HfZrAg2 (P4mm)

The starting structure is a calculated one from the Open Quantum Materials Database.

Method
r2SCAN: meta-GGA DFT (our DFT code), gave the structure
HSE06: hybrid DFT (our DFT code), relaxed for itself

Computing times, on virtual CPUs of a shared AMD EPYC server
Method | k-points | One run
r2SCAN (our DFT code) | 11×11×6 | 61 s on 1 CPU
LAK (VASP) | 11×11×6 | not given
HSE06 (our DFT code) | 9×9×5 | 59 s on 4 CPUs
One run is the wall time to compute the 4-atom cell from scratch, at fixed geometry with those k-points, plus any analysis of its bands, orbitals and charges, which differs between methods.

The plasma energy is the unscreened one, from the bands' slopes on the Fermi surface, which was sampled on a fine grid of its own, and not on the k-mesh. It is not the plasmon's energy, which is shifted by transitions between bands. Among metals that have been measured, Drude fits to optical data mostly come within 10% of such values for simple and noble metals. They are up to about 40% lower for transition metals and their compounds, and lower still for strongly correlated ones. The mean over directions is a root mean square. Spin-orbit coupling can matter with Hf: in tests on metals with 5d elements, it lowered the plasma energy by 5% typically and 17% at most. The resistivity is only the part that phonons cause in a perfect, ordered crystal, by the Boltzmann equation with harmonic phonons and no thermal expansion. In tests, half of 74 compounds measured 1.1 to 2 times r2SCAN's value, or 1.2 to 2.1 times PBEsol's, in part from their defects. A quarter measured more, carbides often several times as much, and a few about a third less than was computed. Spin-orbit coupling is left out, and can matter with Hf: in tests with Ta, W, Re, Ir and Pt, leaving it out put the resistivity 4 to 36% low. The mean over directions is the inverse of the mean conductivity, and is near a polycrystal's value. HSE06 tends to make a metal's bands too wide and its moments too large, so a GGA is often nearer to measurement.

Structure
The crystal is tetragonal (P4mm). Its primitive cell in POSCAR format:
HfZrAg2
1.0
3.4554 0 0
0 3.4554 0
0 0 6.5848
Zr Ag Hf
1 2 1
Direct
0.5 0.5 0.2848
0 0 0.532
0.5 0.5 0.7593
0 0 0.9984

Properties
Method | Formation energy (eV/atom) | Volume per atom (Å³) | Resistivity from phonons at 300 K (mean over directions), in μΩ cm | Drude plasma energy (mean over directions), in eV
r2SCAN | −0.121 | 19.66 | 16.8 | 4.39
HSE06 | −0.113 | 19.85 | n/a | n/a

It has no band gap in r2SCAN. It has none in HSE06 either.

Stability
At 0 K, r2SCAN finds no imaginary vibration in a supercell of 128 atoms.